Relaxed structures: MgCu4Sn

One point defect at a time was put into MgCu4Sn: Sn-on-Cu antisite; N interstitial. The perfect cell has 24 atoms. Its lattice was held, and the atoms relaxed.

MgCu4Sn (F-43m), relaxed in PBEsol (VASP):
{"group": "F-43m", "cell": {"a": 6.971}, "sites": [["Cu", "16e", 0.1245, 0.1245, 0.6245], ["Mg", "4c", 0.25, 0.25, 0.25], ["Sn", "4a", 0, 0, 0]]}

A neutral Sn-on-Cu antisite in MgCu4Sn (F-43m), 24-atom cell, relaxed in PBEsol (VASP):
{"group": "R3m", "cell": {"a": 9.859, "c": 12.075}, "sites": [["Cu", "9b", 0.0006, 0.5003, 0.3754], ["Cu", "9b", 0.0841, 0.1683, 0.5467], ["Cu", "9b", 0.1689, 0.0844, 0.2014], ["Cu", "18c", 0.0005, 0.2509, 0.8752], ["Mg", "3a", 0, 0, 0.7579], ["Mg", "9b", 0.0109, 0.5055, 0.749], ["Sn", "3a", 0, 0, 0.3743], ["Sn", "3a", 0, 0, 0.9978], ["Sn", "9b", 0.1758, 0.3516, 0.3336]]}

A neutral N interstitial in MgCu4Sn (F-43m), 24-atom cell, relaxed in PBEsol (VASP):
25
Lattice="0 0 6.9712 6.9712 0 0 0 6.9712 0" pbc="T T T"
Sn 3.427 3.507 0.003
Cu 5.8 2.826 0.835
Cu 2.633 6.031 0.821
Cu 4.239 0.896 0.915
N 0.108 1.446 0.85
Cu 0.78 4.397 0.92
Mg 5.205 5.276 1.727
Mg 1.825 1.74 1.858
Cu 6.138 0.935 2.554
Cu 2.578 4.318 2.603
Cu 0.91 6.122 2.649
Cu 4.299 2.588 2.727
Sn 6.927 3.513 3.514
Sn 3.508 6.961 3.462
Cu 4.313 4.389 4.348
Cu 6.055 6.148 4.254
Cu 0.835 0.898 4.376
Cu 2.545 2.658 4.425
Mg 1.858 5.168 5.135
Mg 5.208 1.726 5.244
Cu 2.66 0.802 6.016
Cu 6.14 4.316 5.961
Cu 4.442 6.129 6.137
Cu 0.88 2.568 6.257
Sn 0.116 6.669 6.729
